Computed properties of AuBiAsF (P3m1)

AuBiAsF was modelled from AuSbPF (P3m1; itself made from BeO by substitution) by replacing Sb by Bi, then replacing P by As.

How was it computed?
Structure relaxed by PBE+D3(BJ) in the program VASP.

Computing times, on virtual CPUs of a shared server
Method | k-points | One run
PBE+D3(BJ) (VASP) | 11×11×6 | 3.7 min on 1 CPU
TPSS (VASP) | 11×11×6 | 5.2 min on 2 CPUs
One run is the wall time to compute the 4-atom cell from scratch, at fixed geometry with those k-points, plus any analysis of its bands, orbitals and charges, which differs between methods.

A machine-learned potential finds that this structure, once disturbed, distorts and gains at least 189 meV per atom. The density of states is a broadened average over interpolated bands, and can be 20% or more from the value at the Fermi level itself. The Fermi velocity is from interpolated bands, which at times puts it 10 to 20% too low. A review of the runs doubts the formation energy, volume per atom, density of states and mean Fermi velocity, as the cell's symmetry or starting geometry may have kept it from a lower structure.

What does the calculation predict?
Formation energy (eV/atom): PBE+D3(BJ) gives −0.376
Volume per atom (Å³): PBE+D3(BJ) gives 23.97
Density of states at E_F (states/eV per atom): PBE+D3(BJ) gives 0.54
Mean Fermi velocity (10⁵ m/s): PBE+D3(BJ) gives 5.3

It has no band gap in PBE+D3(BJ).

Where are the atoms?
{"space_group": "P3m1 (No. 156)", "abc_angstrom": [4.26, 4.26, 6.102], "angles": [90, 90, 120], "sites": [["F", "1c", 0.6667, 0.3333, 0.9503], ["As", "1b", 0.3333, 0.6667, 0.4012], ["Bi", "1b", 0.3333, 0.6667, 0.9477], ["Au", "1c", 0.6667, 0.3333, 0.4559]]}